Relaxed structures: Al4AsSb3

In Al4AsSb3, one Al atom in 16 (next to 4 Sb) was replaced by Zn, Cd or Pb. All runs used one cell of 32 atoms, in which the atoms and the lattice relaxed.

Zn substituting for Al (next to 4 Sb) in Al4AsSb3 (Amm2), 1 in 16, relaxed in r2SCAN (VASP):
{"group": "Cmm2", "cell": {"a": 8.49, "b": 17.162, "c": 12.16}, "sites": [["Al", "2a", 0, 0, 0.5014], ["Al", "2a", 0, 0, 0.9896], ["Al", "2b", 0, 0.5, 0.9903], ["Al", "4e", 0, 0.2502, 0.0006], ["Al", "4e", 0, 0.2506, 0.4917], ["Al", "8f", 0.2476, 0.3807, 0.7546], ["Al", "8f", 0.2494, 0.1306, 0.2562], ["As", "4c", 0.25, 0.25, 0.3756], ["As", "4d", 0.2496, 0.5, 0.8747], ["Sb", "4c", 0.25, 0.25, 0.8732], ["Sb", "4d", 0.2464, 0.5, 0.3734], ["Sb", "4e", 0, 0.1245, 0.1241], ["Sb", "4e", 0, 0.1255, 0.6248], ["Sb", "4e", 0, 0.3756, 0.125], ["Sb", "4e", 0, 0.3758, 0.6225], ["Zn", "2b", 0, 0.5, 0.5043]]}

Zn substituting for Al (next to 4 Sb) in Al4AsSb3 (Amm2), 1 in 16, relaxed in PBEsol (VASP):
{"group": "Cmm2", "cell": {"a": 8.47, "b": 17.134, "c": 12.135}, "sites": [["Al", "2a", 0, 0, 0.5009], ["Al", "2a", 0, 0, 0.9896], ["Al", "2b", 0, 0.5, 0.9904], ["Al", "4e", 0, 0.2502, 0.0008], ["Al", "4e", 0, 0.2506, 0.4919], ["Al", "8f", 0.2474, 0.3807, 0.7544], ["Al", "8f", 0.2494, 0.1305, 0.2564], ["As", "4c", 0.25, 0.25, 0.3759], ["As", "4d", 0.2496, 0.5, 0.8748], ["Sb", "4c", 0.25, 0.25, 0.8729], ["Sb", "4d", 0.2451, 0.5, 0.3738], ["Sb", "4e", 0, 0.1243, 0.1242], ["Sb", "4e", 0, 0.1255, 0.6247], ["Sb", "4e", 0, 0.3757, 0.1252], ["Sb", "4e", 0, 0.3762, 0.6217], ["Zn", "2b", 0, 0.5, 0.5039]]}

Zn substituting for Al (next to 4 Sb) in Al4AsSb3 (Amm2), 1 in 16, relaxed in PBE (CP2K):
{"group": "Cmm2", "cell": {"a": 8.579, "b": 17.326, "c": 12.274}, "sites": [["Al", "2a", 0, 0, 0.5017], ["Al", "2a", 0, 0, 0.9902], ["Al", "2b", 0, 0.5, 0.991], ["Al", "4e", 0, 0.2505, 0.0006], ["Al", "4e", 0, 0.2505, 0.4925], ["Al", "8f", 0.2476, 0.3803, 0.7544], ["Al", "8f", 0.249, 0.1305, 0.2556], ["As", "4c", 0.25, 0.25, 0.3758], ["As", "4d", 0.2496, 0.5, 0.8747], ["Sb", "4c", 0.25, 0.25, 0.8737], ["Sb", "4d", 0.2482, 0.5, 0.3727], ["Sb", "4e", 0, 0.1249, 0.1238], ["Sb", "4e", 0, 0.1253, 0.6251], ["Sb", "4e", 0, 0.3755, 0.1253], ["Sb", "4e", 0, 0.3757, 0.6229], ["Zn", "2b", 0, 0.5, 0.5029]]}

Cd substituting for Al (next to 4 Sb) in Al4AsSb3 (Amm2), 1 in 16, relaxed in r2SCAN (VASP):
{"group": "Cmm2", "cell": {"a": 8.521, "b": 17.234, "c": 12.21}, "sites": [["Al", "2a", 0, 0, 0.5036], ["Al", "2a", 0, 0, 0.9896], ["Al", "2b", 0, 0.5, 0.9906], ["Al", "4e", 0, 0.2494, 0.492], ["Al", "4e", 0, 0.2521, 0.0003], ["Al", "8f", 0.2473, 0.1319, 0.2542], ["Al", "8f", 0.2497, 0.3801, 0.7562], ["As", "4c", 0.25, 0.25, 0.3758], ["As", "4d", 0.2495, 0.5, 0.8749], ["Cd", "2b", 0, 0.5, 0.5028], ["Sb", "4c", 0.25, 0.25, 0.8749], ["Sb", "4d", 0.2399, 0, 0.3659], ["Sb", "4e", 0, 0.125, 0.6255], ["Sb", "4e", 0, 0.1261, 0.1213], ["Sb", "4e", 0, 0.3696, 0.6293], ["Sb", "4e", 0, 0.3762, 0.1261]]}

Cd substituting for Al (next to 4 Sb) in Al4AsSb3 (Amm2), 1 in 16, relaxed in PBEsol (VASP):
{"group": "Cmm2", "cell": {"a": 8.499, "b": 17.202, "c": 12.185}, "sites": [["Al", "2a", 0, 0, 0.5036], ["Al", "2a", 0, 0, 0.9897], ["Al", "2b", 0, 0.5, 0.9908], ["Al", "4e", 0, 0.2495, 0.4921], ["Al", "4e", 0, 0.2523, 0.0004], ["Al", "8f", 0.247, 0.1319, 0.2543], ["Al", "8f", 0.2496, 0.3801, 0.7562], ["As", "4c", 0.25, 0.25, 0.3761], ["As", "4d", 0.2495, 0.5, 0.8751], ["Cd", "2b", 0, 0.5, 0.5024], ["Sb", "4c", 0.25, 0.25, 0.8745], ["Sb", "4d", 0.2409, 0, 0.3662], ["Sb", "4e", 0, 0.1252, 0.6254], ["Sb", "4e", 0, 0.126, 0.1211], ["Sb", "4e", 0, 0.3702, 0.6285], ["Sb", "4e", 0, 0.3764, 0.1263]]}

Cd substituting for Al (next to 4 Sb) in Al4AsSb3 (Amm2), 1 in 16, relaxed in PBE (CP2K):
{"group": "Cmm2", "cell": {"a": 8.608, "b": 17.399, "c": 12.325}, "sites": [["Al", "2a", 0, 0, 0.5037], ["Al", "2a", 0, 0, 0.99], ["Al", "2b", 0, 0.5, 0.9911], ["Al", "4e", 0, 0.2493, 0.4925], ["Al", "4e", 0, 0.2523, 0.0004], ["Al", "8f", 0.247, 0.1316, 0.2536], ["Al", "8f", 0.2498, 0.3796, 0.756], ["As", "4c", 0.25, 0.25, 0.3757], ["As", "4d", 0.2495, 0.5, 0.8748], ["Cd", "2b", 0, 0.5, 0.5029], ["Sb", "4c", 0.25, 0.25, 0.8754], ["Sb", "4d", 0.239, 0, 0.3657], ["Sb", "4e", 0, 0.1249, 0.6255], ["Sb", "4e", 0, 0.1263, 0.121], ["Sb", "4e", 0, 0.3694, 0.6297], ["Sb", "4e", 0, 0.3761, 0.1262]]}

Pb substituting for Al (next to 4 Sb) in Al4AsSb3 (Amm2), 1 in 16, relaxed in r2SCAN (VASP):
{"group": "Cmm2", "cell": {"a": 8.661, "b": 17.221, "c": 12.165}, "sites": [["Al", "2a", 0, 0, 0.5088], ["Al", "2a", 0, 0, 0.99], ["Al", "2b", 0, 0.5, 0.9914], ["Al", "4e", 0, 0.2489, 0.4896], ["Al", "4e", 0, 0.2532, 0.9992], ["Al", "8f", 0.2456, 0.1331, 0.2521], ["Al", "8f", 0.2478, 0.1194, 0.7577], ["As", "4c", 0.25, 0.25, 0.3765], ["As", "4d", 0.2497, 0.5, 0.877], ["Pb", "2b", 0, 0.5, 0.489], ["Sb", "4c", 0.25, 0.25, 0.8755], ["Sb", "4d", 0.218, 0, 0.3618], ["Sb", "4e", 0, 0.1262, 0.6277], ["Sb", "4e", 0, 0.1272, 0.1205], ["Sb", "4e", 0, 0.3669, 0.6345], ["Sb", "4e", 0, 0.3766, 0.1283]]}

Pb substituting for Al (next to 4 Sb) in Al4AsSb3 (Amm2), 1 in 16, relaxed in PBEsol (VASP):
{"group": "Cmm2", "cell": {"a": 8.66, "b": 17.18, "c": 12.111}, "sites": [["Al", "2a", 0, 0, 0.512], ["Al", "2a", 0, 0, 0.9898], ["Al", "2b", 0, 0.5, 0.9916], ["Al", "4e", 0, 0.2493, 0.4891], ["Al", "4e", 0, 0.2536, 0.9989], ["Al", "8f", 0.2449, 0.1334, 0.2521], ["Al", "8f", 0.2483, 0.1191, 0.7577], ["As", "4c", 0.25, 0.25, 0.3774], ["As", "4d", 0.2495, 0.5, 0.8779], ["Pb", "2b", 0, 0.5, 0.4851], ["Sb", "4c", 0.25, 0.25, 0.8749], ["Sb", "4d", 0.2146, 0, 0.3617], ["Sb", "4e", 0, 0.1273, 0.6287], ["Sb", "4e", 0, 0.1273, 0.1201], ["Sb", "4e", 0, 0.3681, 0.6333], ["Sb", "4e", 0, 0.3768, 0.1292]]}

Pb substituting for Al (next to 4 Sb) in Al4AsSb3 (Amm2), 1 in 16, relaxed in PBE (CP2K):
{"group": "Cmm2", "cell": {"a": 8.758, "b": 17.374, "c": 12.277}, "sites": [["Al", "2a", 0, 0, 0.5083], ["Al", "2a", 0, 0, 0.9898], ["Al", "2b", 0, 0.5, 0.9913], ["Al", "4e", 0, 0.2488, 0.4894], ["Al", "4e", 0, 0.253, 0.9994], ["Al", "8f", 0.2458, 0.1329, 0.2516], ["Al", "8f", 0.2474, 0.1196, 0.7575], ["As", "4c", 0.25, 0.25, 0.3764], ["As", "4d", 0.2498, 0.5, 0.8772], ["Pb", "2b", 0, 0.5, 0.4906], ["Sb", "4c", 0.25, 0.25, 0.8757], ["Sb", "4d", 0.2199, 0, 0.3626], ["Sb", "4e", 0, 0.1261, 0.6275], ["Sb", "4e", 0, 0.127, 0.1207], ["Sb", "4e", 0, 0.3667, 0.6348], ["Sb", "4e", 0, 0.3765, 0.1281]]}
